Relaxed structures: Rb2AgSb

The amount of Mg in Rb2AgSb was varied, by putting it in place of one Ag atom in cells of 32 and 16 atoms. In each cell the atoms and the lattice relaxed.

Mg substituting for Ag in Rb2AgSb (Cmcm), 12.5% Mg, spin-polarized, relaxed in PBEsol (VASP):
{"group": "C2/m", "cell": {"a": 12.77, "b": 21.845, "c": 10.614, "beta": 126.93}, "sites": [["Ag", "2c", 0, 0, 0.5], ["Ag", "4e", 0.25, 0.25, 0], ["Ag", "4g", 0, 0.2501, 0], ["Ag", "4i", 0.2378, 0.5, 0.4978], ["Mg", "2d", 0, 0.5, 0.5], ["Rb", "8j", 0.0491, 0.0853, 0.8456], ["Rb", "8j", 0.0564, 0.4128, 0.8657], ["Rb", "8j", 0.1992, 0.1643, 0.6449], ["Rb", "8j", 0.2024, 0.3334, 0.6539], ["Sb", "4i", 0.2435, 0, 0.235], ["Sb", "4i", 0.2468, 0.5, 0.2526], ["Sb", "8j", 0.0015, 0.2501, 0.2538]]}

Mg substituting for Ag in Rb2AgSb (Cmcm), 25% Mg, spin-polarized, relaxed in PBEsol (VASP):
{"group": "C2/m", "cell": {"a": 15.228, "b": 10.974, "c": 8.57, "beta": 123.89}, "sites": [["Ag", "2b", 0, 0.5, 0], ["Ag", "4i", 0.2414, 0, 0.7367], ["Mg", "2c", 0, 0, 0.5], ["Rb", "8j", 0.1231, 0.3322, 0.7752], ["Rb", "8j", 0.1295, 0.1749, 0.2661], ["Sb", "4i", 0.1245, 0, 0.8857], ["Sb", "4i", 0.1264, 0.5, 0.3773]]}
